Relaxed structures: CdTe

In CdTe, a fraction x of the Cd atoms was replaced by Zn. Every composition used one cell of 8 atoms with 4 of these sites, and the atoms and the lattice relaxed.

CdTe (F-43m), relaxed in mBEEF (VASP):
{"group": "F-43m", "cell": {"a": 6.568}, "sites": [["Cd", "4a", 0, 0, 0], ["Te", "4d", 0.25, 0.25, 0.75]]}

ZnCd3Te4 (P-43m), relaxed in LDA (CP2K):
{"group": "P-43m", "cell": {"a": 6.342}, "sites": [["Cd", "3c", 0, 0.5, 0.5], ["Te", "4e", 0.2393, 0.2393, 0.7607], ["Zn", "1a", 0, 0, 0]]}

ZnCdTe2 (P-4m2), relaxed in r2SCAN (our DFT code):
{"group": "P-4m2", "cell": {"a": 4.461, "c": 6.389}, "sites": [["Cd", "1c", 0.5, 0.5, 0.5], ["Te", "2g", 0, 0.5, 0.2297], ["Zn", "1a", 0, 0, 0]]}

ZnCdTe2 (P-4m2), relaxed in mBEEF (VASP):
{"group": "P-4m2", "cell": {"a": 4.443, "c": 6.451}, "sites": [["Cd", "1c", 0.5, 0.5, 0.5], ["Te", "2g", 0, 0.5, 0.2311], ["Zn", "1a", 0, 0, 0]]}

Zn3CdTe4 (P-43m), relaxed in r2SCAN (our DFT code):
{"group": "P-43m", "cell": {"a": 6.226}, "sites": [["Cd", "1b", 0.5, 0.5, 0.5], ["Te", "4e", 0.2403, 0.2403, 0.2403], ["Zn", "3d", 0, 0, 0.5]]}

ZnTe (F-43m), relaxed in mBEEF (VASP):
{"group": "F-43m", "cell": {"a": 6.156}, "sites": [["Te", "4d", 0.25, 0.25, 0.75], ["Zn", "4a", 0, 0, 0]]}
